Relaxed structures: TiO2

A uniaxial stress strained TiO2 along [001]. Positive strain is tensile. The atoms and the rest of the lattice relaxed, so that the only stress is the imposed one.

TiO2 (Pbcn), -0.8% uniaxial strain along [001], relaxed in PBE (VASP):
{"group": "Pbcn", "cell": {"a": 4.597, "b": 5.587, "c": 4.891}, "sites": [["O", "8d", 0.2289, 0.1186, 0.4187], ["Ti", "4c", 0, 0.178, 0.75]]}

TiO2 (Pbcn), +0.8% uniaxial strain along [001], relaxed in PBE (VASP):
{"group": "Pbcn", "cell": {"a": 4.568, "b": 5.564, "c": 4.97}, "sites": [["O", "8d", 0.2284, 0.1202, 0.4189], ["Ti", "4c", 0, 0.1751, 0.75]]}

TiO2 (Pbcn), +1.6% uniaxial strain along [001], relaxed in PBE (VASP):
{"group": "Pbcn", "cell": {"a": 4.553, "b": 5.553, "c": 5.01}, "sites": [["O", "8d", 0.2282, 0.121, 0.419], ["Ti", "4c", 0, 0.1737, 0.75]]}

TiO2 (Pbcn), +1.6% uniaxial strain along [001], relaxed in LDA (CP2K):
{"group": "Pbcn", "cell": {"a": 4.465, "b": 5.423, "c": 4.921}, "sites": [["O", "8d", 0.2279, 0.1188, 0.4193], ["Ti", "4c", 0, 0.1715, 0.75]]}

TiO2 (Pbcn), +1.6% uniaxial strain along [001], other dimensions held, relaxed in PBE (VASP):
{"group": "Pbcn", "cell": {"a": 4.583, "b": 5.575, "c": 5.01}, "sites": [["O", "8d", 0.2277, 0.1216, 0.4188], ["Ti", "4c", 0, 0.1749, 0.75]]}
